Relaxed structures: Ca2Ir2Ni

Films of Ca2Ir2Ni with (100) faces were cut to different thicknesses. Each has the bulk's composition, and bare surfaces. Indices refer to the conventional cell of the ordered crystal (Immm). The in-plane lattice was held at the bulk's, and all atoms relaxed.

Ca2Ir2Ni (Immm), relaxed in PBEsol (VASP):
{"group": "Immm", "cell": {"a": 4.338, "b": 4.97, "c": 8.952}, "sites": [["Ca", "4i", 0, 0, 0.3055], ["Ir", "4g", 0, 0.2537, 0], ["Ni", "2b", 0, 0.5, 0.5]]}

Ca2Ir2Ni (Immm), relaxed in LDA (SIESTA):
{"group": "Immm", "cell": {"a": 4.273, "b": 4.935, "c": 8.831}, "sites": [["Ca", "4i", 0, 0, 0.304], ["Ir", "4g", 0, 0.2542, 0], ["Ni", "2b", 0, 0.5, 0.5]]}

The (100) surface of Ca2Ir2Ni (Immm), 4.3 Å film, relaxed in r2SCAN (VASP):
10
Lattice="9.0518 0 0 0 4.9852 0 0 0 15.1689" pbc="T T F"
Ni 0 0 5.909
Ca 2.1 2.493 6.177
Ca 6.952 2.493 6.177
Ir 4.526 1.199 7.314
Ir 4.526 3.786 7.314
Ir 0 1.293 7.854
Ir 0 3.692 7.854
Ca 2.426 0 8.992
Ca 6.626 0 8.992
Ni 4.526 2.493 9.26

The (100) surface of Ca2Ir2Ni (Immm), 4.3 Å film, relaxed in PBEsol (VASP):
10
Lattice="8.9521 0 0 0 4.9702 0 0 0 15.1689" pbc="T T F"
Ni 0 0 5.965
Ca 2.045 2.485 6.206
Ca 6.907 2.485 6.206
Ir 4.476 1.196 7.258
Ir 4.476 3.774 7.258
Ir 0 1.289 7.91
Ir 0 3.682 7.91
Ca 2.431 0 8.963
Ca 6.521 0 8.963
Ni 4.476 2.485 9.204

The (100) surface of Ca2Ir2Ni (Immm), 4.3 Å film, relaxed in LDA (SIESTA):
10
Lattice="8.8301 0 0 0 4.9349 0 0 0 15.1689" pbc="T T F"
Ni 0 0 6.162
Ca 1.932 2.467 6.273
Ca 6.898 2.467 6.273
Ir 4.415 1.184 7.092
Ir 4.415 3.751 7.092
Ir 0 1.283 8.077
Ir 0 3.652 8.077
Ca 2.483 0 8.896
Ca 6.347 0 8.896
Ni 4.415 2.467 9.007

The (100) surface of Ca2Ir2Ni (Immm), 6.5 Å film, relaxed in r2SCAN (VASP):
15
Lattice="9.0518 0 0 0 4.9852 0 0 0 17.3378" pbc="T T F"
Ca 1.867 2.493 6.338
Ca 7.185 2.493 6.338
Ir 4.526 1.235 6.571
Ir 4.526 3.75 6.571
Ni 0 0 6.675
Ca 2.792 0 8.669
Ca 6.26 0 8.669
Ir 0 1.309 8.669
Ni 4.526 2.493 8.669
Ir 0 3.676 8.669
Ni 0 0 10.663
Ir 4.526 1.235 10.767
Ir 4.526 3.75 10.767
Ca 1.867 2.493 10.999
Ca 7.185 2.493 10.999

The (100) surface of Ca2Ir2Ni (Immm), 6.5 Å film, relaxed in PBEsol (VASP):
15
Lattice="8.9521 0 0 0 4.9702 0 0 0 17.3378" pbc="T T F"
Ca 1.847 2.485 6.383
Ca 7.105 2.485 6.383
Ir 4.476 1.229 6.578
Ir 4.476 3.742 6.578
Ni 0 0 6.676
Ca 2.762 0 8.669
Ca 6.19 0 8.669
Ir 0 1.302 8.669
Ni 4.476 2.485 8.669
Ir 0 3.668 8.669
Ni 0 0 10.662
Ir 4.476 1.229 10.759
Ir 4.476 3.742 10.759
Ca 1.847 2.485 10.954
Ca 7.105 2.485 10.954

The (100) surface of Ca2Ir2Ni (Immm), 6.5 Å film, relaxed in LDA (SIESTA):
15
Lattice="8.8301 0 0 0 4.9349 0 0 0 17.3378" pbc="T T F"
Ca 1.822 2.467 6.433
Ca 7.008 2.467 6.433
Ir 4.415 1.216 6.608
Ir 4.415 3.719 6.608
Ni 0 0 6.709
Ca 2.72 0 8.669
Ca 6.11 0 8.669
Ir 0 1.295 8.669
Ni 4.415 2.467 8.669
Ir 0 3.639 8.669
Ni 0 0 10.629
Ir 4.415 1.216 10.73
Ir 4.415 3.719 10.73
Ca 1.822 2.467 10.905
Ca 7.008 2.467 10.905

The (100) surface of Ca2Ir2Ni (Immm), 8.7 Å film, relaxed in r2SCAN (VASP):
20
Lattice="9.0518 0 0 0 4.9852 0 0 0 19.5067" pbc="T T F"
Ca 1.889 2.493 6.285
Ca 7.163 2.493 6.285
Ni 0 0 6.466
Ir 4.526 1.236 6.733
Ir 4.526 3.749 6.733
Ir 0 1.29 8.485
Ir 0 3.695 8.485
Ca 2.77 0 8.717
Ca 6.282 0 8.717
Ni 4.526 2.493 8.873
Ni 0 0 10.634
Ca 1.756 2.493 10.79
Ca 7.296 2.493 10.79
Ir 4.526 1.203 11.022
Ir 4.526 3.782 11.022
Ir 0 1.256 12.773
Ir 0 3.729 12.773
Ni 4.526 2.493 13.041
Ca 2.637 0 13.221
Ca 6.415 0 13.221

The (100) surface of Ca2Ir2Ni (Immm), 8.7 Å film, relaxed in PBEsol (VASP):
20
Lattice="8.9521 0 0 0 4.9702 0 0 0 19.5067" pbc="T T F"
Ca 1.867 2.485 6.335
Ca 7.085 2.485 6.335
Ni 0 0 6.489
Ir 4.476 1.231 6.747
Ir 4.476 3.739 6.747
Ir 0 1.285 8.501
Ir 0 3.685 8.501
Ca 2.738 0 8.724
Ca 6.214 0 8.724
Ni 4.476 2.485 8.872
Ni 0 0 10.635
Ca 1.738 2.485 10.783
Ca 7.214 2.485 10.783
Ir 4.476 1.2 11.005
Ir 4.476 3.771 11.005
Ir 0 1.254 12.76
Ir 0 3.717 12.76
Ni 4.476 2.485 13.017
Ca 2.609 0 13.172
Ca 6.343 0 13.172

The (100) surface of Ca2Ir2Ni (Immm), 8.7 Å film, relaxed in LDA (SIESTA):
20
Lattice="8.8301 0 0 0 4.9349 0 0 0 19.5067" pbc="T T F"
Ca 1.831 2.467 6.406
Ca 6.999 2.467 6.406
Ni 0 0 6.572
Ir 4.415 1.219 6.77
Ir 4.415 3.716 6.77
Ir 0 1.28 8.547
Ir 0 3.655 8.547
Ca 2.69 0 8.721
Ca 6.14 0 8.721
Ni 4.415 2.467 8.858
Ni 0 0 10.648
Ca 1.725 2.467 10.786
Ca 7.105 2.467 10.786
Ir 4.415 1.188 10.959
Ir 4.415 3.747 10.959
Ir 0 1.248 12.736
Ir 0 3.687 12.736
Ni 4.415 2.467 12.934
Ca 2.584 0 13.101
Ca 6.246 0 13.101

The (100) surface of Ca2Ir2Ni (Immm), 10.8 Å film, relaxed in r2SCAN (VASP):
25
Lattice="9.0518 0 0 0 4.9852 0 0 0 21.6755" pbc="T T F"
Ca 1.854 2.493 6.321
Ca 7.198 2.493 6.321
Ni 0 0 6.59
Ir 4.526 1.238 6.597
Ir 4.526 3.747 6.597
Ca 2.766 0 8.627
Ca 6.286 0 8.627
Ir 0 1.284 8.615
Ir 0 3.701 8.615
Ni 4.526 2.493 8.706
Ni 0 0 10.838
Ir 4.526 1.226 10.838
Ca 1.751 2.493 10.838
Ca 7.301 2.493 10.838
Ir 4.526 3.759 10.838
Ca 2.766 0 13.048
Ca 6.286 0 13.048
Ni 4.526 2.493 12.97
Ir 0 1.284 13.06
Ir 0 3.701 13.06
Ni 0 0 15.086
Ir 4.526 1.238 15.078
Ir 4.526 3.747 15.078
Ca 1.854 2.493 15.354
Ca 7.198 2.493 15.354

The (100) surface of Ca2Ir2Ni (Immm), 10.8 Å film, relaxed in PBEsol (VASP):
25
Lattice="8.9521 0 0 0 4.9702 0 0 0 21.6755" pbc="T T F"
Ca 1.833 2.485 6.38
Ca 7.119 2.485 6.38
Ni 0 0 6.62
Ir 4.476 1.233 6.622
Ir 4.476 3.737 6.622
Ca 2.734 0 8.646
Ca 6.218 0 8.646
Ir 0 1.28 8.639
Ir 0 3.69 8.639
Ni 4.476 2.485 8.72
Ni 0 0 10.838
Ir 4.476 1.222 10.838
Ca 1.739 2.485 10.838
Ca 7.213 2.485 10.838
Ir 4.476 3.749 10.838
Ca 2.734 0 13.029
Ca 6.218 0 13.029
Ir 0 1.28 13.037
Ni 4.476 2.485 12.956
Ir 0 3.69 13.037
Ni 0 0 15.055
Ir 4.476 1.233 15.053
Ir 4.476 3.737 15.053
Ca 1.833 2.485 15.296
Ca 7.119 2.485 15.296

The (100) surface of Ca2Ir2Ni (Immm), 10.8 Å film, relaxed in LDA (SIESTA):
25
Lattice="8.8301 0 0 0 4.9349 0 0 0 21.6755" pbc="T T F"
Ca 1.802 2.467 6.462
Ca 7.028 2.467 6.462
Ni 0 0 6.696
Ir 4.415 1.222 6.682
Ir 4.415 3.713 6.682
Ca 2.688 0 8.67
Ca 6.142 0 8.67
Ir 0 1.275 8.677
Ni 4.415 2.467 8.75
Ir 0 3.66 8.677
Ni 0 0 10.838
Ir 4.415 1.21 10.838
Ca 1.736 2.467 10.838
Ca 7.094 2.467 10.838
Ir 4.415 3.725 10.838
Ni 4.415 2.467 12.926
Ca 2.688 0 13.006
Ca 6.142 0 13.006
Ir 0 1.275 12.998
Ir 0 3.66 12.998
Ni 0 0 14.98
Ir 4.415 1.222 14.994
Ir 4.415 3.713 14.994
Ca 1.802 2.467 15.214
Ca 7.028 2.467 15.214
